Relaxed structures: SrPtAgGa2

Films of SrPtAgGa2 with (100) faces were cut to different thicknesses. Each has the bulk's composition, and bare surfaces. Indices refer to the conventional cell of the ordered crystal (P4/nmm). The in-plane lattice was held at the bulk's, and all atoms relaxed.

SrPtAgGa2 (P4/nmm), relaxed in PBEsol:
{"group": "P4/nmm", "origin": 2, "cell": {"a": 4.4, "c": 10.463}, "sites": [["Ag", "2a", 0.25, 0.75, 0], ["Ga", "2b", 0.25, 0.75, 0.5], ["Ga", "2c", 0.25, 0.25, 0.1385], ["Pt", "2c", 0.25, 0.25, 0.3763], ["Sr", "2c", 0.25, 0.25, 0.7422]]}

The (100) surface of SrPtAgGa2 (P4/nmm), 4.4 Å film, relaxed in r2SCAN:
10
Lattice="4.4982 0 0 0 10.2572 0 0 0 15.2013" pbc="T T F"
Ga 2.249 8.857 6.29
Sr 2.249 2.525 6.455
Ga 0 5.507 6.477
Ag 0 10.147 6.65
Pt 2.249 6.49 6.9
Pt 0 3.767 8.301
Ag 2.249 0.11 8.551
Ga 2.249 4.75 8.724
Sr 0 7.732 8.747
Ga 0 1.4 8.912

The (100) surface of SrPtAgGa2 (P4/nmm), 4.4 Å film, relaxed in PBEsol:
10
Lattice="4.4018 0 0 0 10.456 0 0 0 15.2013" pbc="T T F"
Ga 2.201 9.064 6.252
Sr 2.201 2.498 6.472
Ga 0 5.613 6.589
Ag 0 10.38 6.658
Pt 2.201 6.724 6.951
Pt 0 3.732 8.251
Ag 2.201 0.076 8.544
Ga 2.201 4.843 8.613
Sr 0 7.958 8.729
Ga 0 1.392 8.949

The (100) surface of SrPtAgGa2 (P4/nmm), 6.6 Å film, relaxed in r2SCAN:
15
Lattice="4.4982 0 0 0 10.2572 0 0 0 17.4026" pbc="T T F"
Ga 2.249 8.832 6.33
Ga 0 5.254 6.474
Sr 2.249 2.645 6.563
Pt 2.249 6.381 6.569
Ag 0 10.147 6.611
Ga 0 1.412 8.701
Pt 0 3.87 8.701
Ga 2.249 5.115 8.701
Sr 0 7.619 8.701
Ag 2.249 10.248 8.701
Sr 2.249 2.645 10.839
Pt 2.249 6.381 10.833
Ag 0 10.147 10.792
Ga 0 5.254 10.928
Ga 2.249 8.832 11.072

The (100) surface of SrPtAgGa2 (P4/nmm), 6.6 Å film, relaxed in PBEsol:
15
Lattice="4.4018 0 0 0 10.456 0 0 0 17.4026" pbc="T T F"
Ga 2.201 8.981 6.382
Ga 0 5.341 6.499
Sr 2.201 2.716 6.612
Pt 2.201 6.526 6.59
Ag 0 10.343 6.678
Ga 0 1.463 8.701
Pt 0 3.923 8.701
Ga 2.201 5.231 8.701
Sr 0 7.741 8.701
Ag 2.201 10.449 8.701
Ag 0 10.343 10.724
Sr 2.201 2.716 10.791
Pt 2.201 6.526 10.813
Ga 0 5.341 10.903
Ga 2.201 8.981 11.021

The (100) surface of SrPtAgGa2 (P4/nmm), 8.8 Å film, relaxed in r2SCAN:
20
Lattice="4.4982 0 0 0 10.2572 0 0 0 19.6039" pbc="T T F"
Ga 2.249 8.801 6.258
Ga 0 5.286 6.418
Sr 2.249 2.645 6.546
Pt 2.249 6.375 6.605
Ag 0 10.118 6.593
Pt 0 3.886 8.603
Ag 2.249 10.251 8.643
Ga 0 1.412 8.704
Sr 0 7.633 8.724
Ga 2.249 5.128 8.766
Ga 0 5.129 10.838
Sr 2.249 2.624 10.88
Ga 2.249 8.845 10.9
Ag 0 0.006 10.961
Pt 2.249 6.371 11.001
Ag 2.249 0.14 13.011
Pt 0 3.882 12.999
Sr 0 7.612 13.058
Ga 2.249 4.971 13.186
Ga 0 1.456 13.345

The (100) surface of SrPtAgGa2 (P4/nmm), 8.8 Å film, relaxed in PBEsol:
20
Lattice="4.4018 0 0 0 10.456 0 0 0 19.6039" pbc="T T F"
Ga 2.201 8.975 6.382
Ga 0 5.376 6.474
Sr 2.201 2.697 6.637
Pt 2.201 6.533 6.63
Ag 0 10.345 6.707
Pt 0 3.948 8.622
Ag 2.201 0.009 8.695
Sr 0 7.751 8.717
Ga 0 1.478 8.758
Ga 2.201 5.236 8.769
Ga 0 5.22 10.835
Ga 2.201 8.978 10.846
Sr 2.201 2.705 10.887
Ag 0 10.447 10.909
Pt 2.201 6.508 10.982
Ag 2.201 0.111 12.897
Pt 0 3.923 12.974
Sr 0 7.759 12.967
Ga 2.201 5.08 13.129
Ga 0 1.481 13.222
